Relaxed structures from a DFT study of interstitial Ru in Pb2ZrTiO6 (R3m)

They can include metastable forms and reference structures, such as a clean host or a free molecule. Learned potentials proposed many of the starting structures, and made any amorphous part.

A periodic cell (O36Pb12RuTi6Zr6, charge +2), relaxed in DD-RSH-CAM:
61
Lattice="5.7339 -6.621 -4.7477 -2.867 8.2762 -4.7477 5.7339 6.621 4.7477" pbc="T T T"
O 4.171 2.392 -7.59
Ti 2.873 1.749 -6.272
O 7.181 5.755 -5.374
O 5.582 -1.646 -5.344
Pb 3.367 -1.349 -5.32
O 4.165 0.728 -5.274
O 2.761 3.266 -5.254
O 1.454 5.796 -5.318
O 4.33 5.766 -5.309
Pb 0.189 3.331 -4.864
Pb 5.794 3.359 -4.757
Zr 5.848 0.026 -3.868
Zr 2.921 4.985 -3.893
Zr 8.644 4.975 -3.914
O 7.238 -0.996 -2.857
O 4.317 -0.898 -2.88
O 5.646 1.738 -2.873
O 4.333 4.051 -2.854
O 7.027 4.057 -2.911
O 1.257 4.18 -2.883
O 2.724 6.729 -2.858
O 4.251 8.961 -2.859
O 7.198 8.955 -2.872
O 1.54 9.188 -2.912
O 8.466 6.593 -2.727
Pb 5.626 -3.014 -2.472
Pb 3.123 1.576 -2.494
Pb 8.836 1.77 -2.476
Pb 0.27 6.598 -2.533
Pb 5.925 6.76 -2.472
Pb 2.436 11.326 -2.407
Ti 5.719 3.313 -1.567
Ti 2.814 -1.673 -1.458
Ti 8.573 -1.592 -1.496
Ti 0.079 3.248 -1.548
Ti 2.952 8.22 -1.497
O 4.304 2.474 -0.618
O 1.417 7.46 -0.591
O 7.078 7.522 -0.558
O 2.791 9.95 -0.629
O 8.654 -0.066 -0.522
O 2.946 -0.001 -0.547
O 7.118 2.44 -0.546
O 10.088 2.373 -0.549
O 1.406 2.518 -0.541
O 5.67 4.94 -0.52
O 4.237 7.457 -0.51
O 4.4 12.454 -0.382
Pb 11.353 0.034 -0.065
Pb 5.679 0.074 -0.022
Pb 3.044 4.943 -0.008
Ru 7.128 4.101 0.741
Zr 2.758 1.607 0.818
Zr 8.578 1.667 0.869
Zr 5.786 6.637 0.886
O 3.064 3.37 1.841
O 4.193 5.832 1.874
O 5.673 8.411 1.892
O 8.612 3.351 2.016
O 7.236 5.758 2.018
O 4.189 10.664 2.057

A periodic cell (O36Pb12RuTi6Zr6, charge +1, net moment 1 μB), relaxed in DD-RSH-CAM:
61
Lattice="5.7339 -6.621 -4.7477 -2.867 8.2762 -4.7477 5.7339 6.621 4.7477" pbc="T T T"
O 4.151 2.396 -7.611
Ti 2.889 1.751 -6.262
Pb 3.366 -1.362 -5.376
O 5.682 -1.658 -5.344
O 4.209 0.817 -5.281
O 2.76 3.295 -5.283
O 1.449 5.814 -5.305
O 4.304 5.794 -5.304
O 7.135 5.781 -5.312
Pb 0.171 3.326 -4.838
Pb 5.792 3.33 -4.731
Zr 5.838 0.02 -3.866
Zr 2.921 4.977 -3.889
Zr 8.641 4.965 -3.931
O 4.319 -0.893 -2.882
O 5.664 1.741 -2.868
O 4.346 4.043 -2.868
O 1.282 4.146 -2.898
O 7.047 4.06 -2.884
O 4.227 8.974 -2.854
O 7.18 8.966 -2.882
O 1.486 9.115 -2.902
O 7.243 -0.96 -2.846
O 8.468 6.632 -2.786
O 2.733 6.709 -2.845
Pb 5.618 -3.033 -2.456
Pb 3.106 1.57 -2.472
Pb 8.851 1.765 -2.486
Pb 0.294 6.632 -2.515
Pb 5.941 6.768 -2.484
Pb 2.417 11.332 -2.416
Ti 2.802 -1.677 -1.481
Ti 8.566 -1.59 -1.481
Ti 0.085 3.258 -1.54
Ti 5.735 3.316 -1.543
Ti 2.96 8.229 -1.476
O 2.943 0 -0.562
O 7.118 2.428 -0.553
O 10.077 2.419 -0.56
O 1.415 2.489 -0.568
O 4.302 2.473 -0.599
O 1.428 7.454 -0.581
O 7.103 7.508 -0.565
O 2.804 9.901 -0.56
O 8.646 -0.044 -0.531
O 5.66 4.949 -0.532
O 4.25 7.449 -0.509
O 4.374 12.457 -0.413
Pb 11.352 -0.005 -0.041
Pb 5.661 0.053 -0.013
Pb 3.011 4.943 0.003
Ru 7.138 4.107 0.728
Zr 2.751 1.608 0.824
Zr 8.563 1.685 0.864
Zr 5.793 6.613 0.879
O 2.972 3.369 1.843
O 4.198 5.798 1.876
O 5.671 8.393 1.882
O 8.634 3.352 2.025
O 7.248 5.776 2.018
O 4.239 10.664 1.994

A periodic cell (O36Pb12RuTi6Zr6), relaxed in DD-RSH-CAM:
61
Lattice="5.7339 -6.621 -4.7477 -2.867 8.2762 -4.7477 5.7339 6.621 4.7477" pbc="T T T"
O 4.252 2.454 -7.629
Ru 1.421 4.115 -6.37
Ti 2.799 1.624 -6.241
O 5.647 -1.695 -5.269
O 4.275 0.745 -5.33
O 4.366 5.83 -5.344
O 7.172 5.798 -5.286
O 2.93 3.196 -5.192
O 1.358 5.886 -5.209
Pb 3.011 -1.553 -4.79
Pb 5.622 3.437 -4.75
Pb 2.988 8.201 -4.775
Zr 5.75 0.088 -3.876
Zr 2.734 4.909 -3.928
Zr 8.546 4.991 -3.833
Pb 6.195 -3.029 -2.983
O 4.225 -0.847 -2.877
O 5.657 1.811 -2.895
O 4.378 4.184 -2.898
O 2.954 6.703 -2.903
O 8.687 6.714 -2.858
O 1.552 9.001 -2.887
O 4.24 9.039 -2.891
O 7.285 -0.753 -2.842
O 7.056 4.111 -2.836
O 7.252 8.998 -2.795
O 1.361 4.096 -2.744
Pb 5.485 6.526 -2.454
Pb 8.644 1.615 -2.37
Pb 2.903 1.681 -2.408
Pb -0.154 6.539 -2.433
Ti 2.839 -1.656 -1.498
Ti 8.659 -1.633 -1.456
Ti 0.02 3.3 -1.536
Ti 5.758 3.306 -1.487
Ti 2.76 8.244 -1.547
O 2.79 0.02 -0.586
O 4.273 2.49 -0.611
O 7.125 2.46 -0.566
O 1.427 7.419 -0.598
O 4.249 7.408 -0.578
O 2.858 9.905 -0.601
O 4.266 12.443 -0.566
O 8.613 0.007 -0.538
O 1.366 2.464 -0.505
O 10.018 2.473 -0.542
O 5.638 4.933 -0.542
O 7.205 7.383 -0.531
Pb 0.162 0.065 -0.029
Pb 3.011 5.04 -0.04
Pb 5.313 9.694 -0.044
Zr 2.946 1.626 0.874
Zr 8.626 1.661 0.884
Zr 5.791 6.593 0.895
O 2.968 3.399 1.884
O 7.242 5.725 1.901
O 4.237 5.757 1.893
O 5.717 8.331 1.95
O 4.357 10.756 1.934
O 8.56 3.421 1.953
Pb 5.753 3.323 2.358

A periodic cell (O36Pb12RuTi6Zr6, charge +2, net moment 2 μB), relaxed in DD-RSH-CAM:
61
Lattice="5.7339 -6.621 -4.7477 -2.867 8.2762 -4.7477 5.7339 6.621 4.7477" pbc="T T T"
O 4.146 2.397 -7.618
Ti 2.891 1.757 -6.26
Pb 3.397 -1.337 -5.459
O 5.671 -1.656 -5.337
O 4.217 0.812 -5.28
O 2.759 3.296 -5.279
O 1.435 5.801 -5.296
O 4.291 5.799 -5.305
O 7.126 5.777 -5.311
Pb 0.188 3.325 -4.85
Pb 5.816 3.319 -4.753
Zr 5.827 0.019 -3.855
Zr 2.922 4.974 -3.886
Zr 8.651 4.969 -3.947
O 7.238 -0.978 -2.852
O 5.675 1.749 -2.863
O 4.339 4.038 -2.855
O 1.279 4.144 -2.892
O 7.031 4.077 -2.885
O 4.223 8.993 -2.853
O 7.193 8.952 -2.876
O 1.478 9.11 -2.893
O 4.319 -0.872 -2.84
O 8.48 6.61 -2.758
O 2.74 6.716 -2.849
Pb 5.666 -3.032 -2.468
Pb 3.106 1.549 -2.481
Pb 8.856 1.768 -2.481
Pb 0.311 6.658 -2.523
Pb 5.971 6.733 -2.494
Pb 2.371 11.309 -2.384
Ti 5.692 3.328 -1.591
Ti 8.561 -1.581 -1.478
Ti 0.094 3.265 -1.54
Ti 2.96 8.221 -1.478
Ti 2.849 -1.686 -1.449
O 2.888 -0.007 -0.572
O 10.083 2.396 -0.552
O 1.41 2.494 -0.56
O 4.302 2.461 -0.605
O 1.435 7.448 -0.576
O 7.103 7.51 -0.562
O 2.776 9.902 -0.56
O 8.609 -0.038 -0.526
O 7.116 2.509 -0.5
O 5.661 4.944 -0.534
O 4.249 7.455 -0.498
O 4.375 12.447 -0.417
Pb 11.392 0.026 -0.06
Pb 5.709 0.058 -0.001
Pb 2.984 4.949 0.007
Ru 7.138 4.115 0.727
Zr 2.757 1.609 0.816
Zr 8.604 1.663 0.882
Zr 5.759 6.644 0.861
O 2.964 3.361 1.854
O 4.193 5.806 1.882
O 5.667 8.391 1.888
O 8.625 3.359 2.006
O 7.234 5.694 1.952
O 4.223 10.67 2.018

A periodic cell (O36Pb12RuTi6Zr6, charge +4, net moment 4 μB), relaxed in DD-RSH-CAM:
61
Lattice="5.7339 -6.621 -4.7477 -2.867 8.2762 -4.7477 5.7339 6.621 4.7477" pbc="T T T"
O 4.184 2.386 -7.592
Ru 1.373 4.097 -6.392
Ti 2.967 1.49 -6.276
O 4.229 0.75 -5.254
O 2.716 3.286 -5.31
O 1.341 5.668 -5.31
O 7.108 5.684 -5.324
O 4.321 5.806 -5.255
O 5.625 -1.74 -5.199
Pb 3.116 -1.619 -4.835
Pb 5.794 3.468 -4.81
Pb 2.914 8.18 -4.799
Zr 8.559 5.044 -3.863
Zr 5.763 0.098 -3.847
Zr 2.891 4.958 -3.843
Pb 6.287 -2.965 -3.017
O 4.176 -0.87 -2.852
O 4.301 4.019 -2.856
O 7.015 4.104 -2.868
O 4.183 8.956 -2.914
O 7.193 -0.922 -2.83
O 5.617 1.756 -2.806
O 2.73 6.679 -2.847
O 8.474 6.749 -2.826
O 1.51 9.049 -2.801
O 7.129 9.177 -2.762
O 1.312 4.111 -2.734
Pb 8.717 1.7 -2.483
Pb 3.079 1.789 -2.478
Pb 0.209 6.501 -2.444
Pb 5.778 6.695 -2.383
Ti 8.633 -1.658 -1.469
Ti 2.751 -1.517 -1.524
Ti 0.049 3.301 -1.505
Ti 5.745 3.331 -1.519
Ti 2.817 8.277 -1.52
O 8.587 -0.039 -0.567
O 4.221 2.523 -0.556
O 9.949 2.458 -0.583
O 5.595 4.962 -0.567
O 1.407 7.436 -0.557
O 7.169 7.383 -0.556
O 2.815 -0.023 -0.516
O 7.072 2.478 -0.548
O 4.273 7.48 -0.523
O 2.913 9.888 -0.518
O 4.235 12.471 -0.55
O 1.27 2.439 -0.42
Pb 0.117 0.164 -0.068
Pb 3.145 5.002 -0.128
Pb 5.259 9.67 0.117
Zr 8.444 1.598 0.677
Zr 2.936 1.591 0.9
Zr 5.815 6.562 0.877
O 2.776 3.379 1.882
O 7.224 5.633 1.931
O 4.243 5.667 1.886
O 5.605 8.327 1.91
O 4.277 10.673 1.902
O 8.64 3.253 2.002
Pb 5.744 3.378 2.347

A periodic cell (O36Pb12RuTi6Zr6, charge +3, net moment 3 μB), relaxed in DD-RSH-CAM:
61
Lattice="5.7339 -6.621 -4.7477 -2.867 8.2762 -4.7477 5.7339 6.621 4.7477" pbc="T T T"
O 4.196 2.402 -7.593
Ru 1.356 4.106 -6.391
Ti 2.963 1.546 -6.221
O 4.235 0.763 -5.252
O 1.323 5.687 -5.309
O 7.101 5.703 -5.312
O 4.299 5.808 -5.285
O 5.617 -1.722 -5.217
O 2.799 3.228 -5.245
Pb 3.111 -1.647 -4.813
Pb 5.779 3.455 -4.809
Pb 2.962 8.12 -4.815
Zr 5.767 0.078 -3.86
Zr 2.884 4.918 -3.865
Zr 8.552 5.056 -3.846
Pb 6.304 -2.999 -2.932
O 4.17 -0.848 -2.851
O 4.313 4.038 -2.854
O 7.016 4.105 -2.861
O 2.736 6.673 -2.865
O 4.182 8.963 -2.92
O 7.187 -0.916 -2.823
O 5.609 1.759 -2.828
O 8.469 6.767 -2.837
O 1.515 9.055 -2.797
O 7.128 9.179 -2.764
O 1.307 4.125 -2.732
Pb 3.09 1.736 -2.496
Pb 8.721 1.699 -2.475
Pb 0.199 6.465 -2.457
Pb 5.797 6.71 -2.386
Ti 8.668 -1.632 -1.484
Ti 2.748 -1.537 -1.535
Ti 0.051 3.29 -1.49
Ti 5.743 3.327 -1.521
Ti 2.815 8.255 -1.527
O 8.573 -0.029 -0.563
O 4.215 2.53 -0.568
O 7.07 2.468 -0.566
O 9.938 2.479 -0.59
O 5.593 4.953 -0.552
O 1.41 7.428 -0.563
O 7.154 7.382 -0.552
O 2.813 -0.024 -0.521
O 4.27 7.478 -0.537
O 2.912 9.898 -0.542
O 4.218 12.481 -0.546
O 1.278 2.45 -0.428
Pb 3.145 4.951 -0.14
Pb 0.125 0.122 -0.021
Pb 5.278 9.691 0.1
Zr 8.454 1.635 0.707
Zr 2.949 1.574 0.889
Zr 5.799 6.566 0.88
O 8.541 3.322 1.936
O 2.796 3.38 1.871
O 4.21 5.699 1.895
O 7.212 5.681 1.945
O 5.602 8.337 1.909
O 4.279 10.694 1.895
Pb 5.791 3.308 2.356

A periodic cell (O36Pb12RuTi6Zr6, charge +6, net moment 2 μB), relaxed in DD-RSH-CAM:
61
Lattice="5.7339 -6.621 -4.7477 -2.867 8.2762 -4.7477 5.7339 6.621 4.7477" pbc="T T T"
O 3.966 2.471 -7.766
Ti 2.9 1.622 -6.193
O 7.295 5.915 -5.375
O 5.634 -1.697 -5.296
O 4.262 0.859 -5.309
O 2.773 3.295 -5.27
O 1.484 5.872 -5.339
O 4.38 5.771 -5.182
Pb 3.077 -1.656 -4.961
Pb 5.833 3.133 -4.857
Pb 0.133 3.315 -4.85
Pb 8.129 8.477 -4.513
Zr 5.85 -0.048 -3.864
Zr 8.612 4.864 -3.85
Zr 2.932 4.927 -3.839
O 3.013 -3.127 -2.917
O 4.189 -0.784 -2.898
O 1.231 4.249 -2.89
O 6.936 4.204 -2.941
O 8.388 6.742 -2.928
O 3.932 9.351 -2.889
O 5.676 1.74 -2.835
O 2.797 6.751 -2.839
O 1.323 9.028 -2.843
O 7.07 9.147 -2.799
O 7.268 -0.909 -2.742
Pb 2.345 10.9 -2.745
Pb 3.07 1.61 -2.641
O 4.18 4.004 -2.614
Pb 5.881 6.459 -2.593
Pb 5.59 -3.468 -2.492
Pb 0.104 6.488 -2.466
Pb 8.8 1.623 -2.412
Ti 3.076 -1.621 -1.611
Ti 0.113 3.301 -1.58
Ti 8.401 -1.676 -1.52
Ti 5.829 3.334 -1.52
Ti 2.829 8.136 -1.471
O 1.61 2.64 -0.654
O 7.343 2.625 -0.668
O 3.014 0.032 -0.627
O 5.734 5.021 -0.624
O 7.206 7.475 -0.554
O 2.61 9.95 -0.608
O 4.275 12.505 -0.597
O 8.685 -0.046 -0.47
O 10.276 2.229 -0.506
O 1.39 7.432 -0.543
O 4.245 7.535 -0.535
O 4.564 2.559 -0.217
Pb 3.084 4.684 -0.238
Pb 5.595 -0.126 -0.117
Zr 5.762 6.754 0.649
Zr 2.668 1.527 0.724
Zr 8.406 1.764 0.886
O 5.788 8.455 1.783
O 3.016 3.33 1.943
O 4.433 5.771 2.004
O 7.138 5.771 1.977
O 4.23 10.637 2.025
Ru 5.807 5.005 3.069

A periodic cell (O36Pb12RuTi6Zr6, charge +1, atomic moments summing to 0.9 μB), relaxed in r2SCAN:
61
Lattice="5.7339 -6.621 -4.7477 -2.867 8.2762 -4.7477 5.7339 6.621 4.7477" pbc="T T T"
O 4.253 2.397 -7.572
Ti 2.89 1.638 -6.314
O 5.678 -1.661 -5.277
O 4.297 0.789 -5.312
O 2.97 3.314 -5.296
O 1.473 5.847 -5.305
O 4.331 5.789 -5.275
O 7.173 5.793 -5.298
Pb 2.865 -1.573 -4.823
Pb 5.636 3.342 -4.8
Ru 1.478 2.461 -4.046
Zr 5.781 -0.023 -3.929
Zr 2.837 4.976 -3.898
Zr 8.533 4.983 -3.878
O 4.2 -0.843 -2.85
O 5.636 1.728 -2.862
O 4.429 4.152 -2.857
O 2.959 6.73 -2.867
O 8.671 6.712 -2.86
O 1.559 9.041 -2.858
O 7.286 9.063 -2.869
O 7.248 -0.928 -2.849
O 7.123 3.992 -2.827
O 4.333 9.019 -2.78
O 1.379 4.134 -2.734
Pb 5.658 -3.257 -2.497
Pb 8.634 1.843 -2.51
Pb -0.206 6.478 -2.539
Pb 5.517 6.724 -2.523
Pb 3.27 1.501 -2.359
Ti 2.85 -1.64 -1.528
Ti 8.56 -1.631 -1.491
Ti 0.044 3.3 -1.51
Ti 5.764 3.375 -1.498
Ti 2.755 8.251 -1.536
Pb 5.238 10.147 -0.693
O 10.028 2.481 -0.555
O 4.286 7.396 -0.556
O 2.883 -0.005 -0.545
O 8.619 -0.016 -0.532
O 4.321 2.484 -0.519
O 7.163 2.465 -0.549
O 5.738 4.926 -0.5
O 1.46 7.429 -0.513
O 7.22 7.366 -0.548
O 2.91 9.889 -0.524
O 4.356 12.373 -0.513
O 1.373 2.495 -0.428
Pb 5.73 0.019 -0.053
Pb 2.879 4.965 -0.06
Zr 8.618 1.674 0.791
Zr 5.722 6.662 0.84
Zr 2.84 1.655 0.901
O 2.949 3.382 1.927
O 7.221 5.649 1.892
O 4.269 5.677 1.894
O 4.34 10.745 1.916
O 8.704 3.347 1.979
O 5.704 8.34 2.01
Pb 5.526 3.529 2.167
Pb 5.717 6.714 4.652
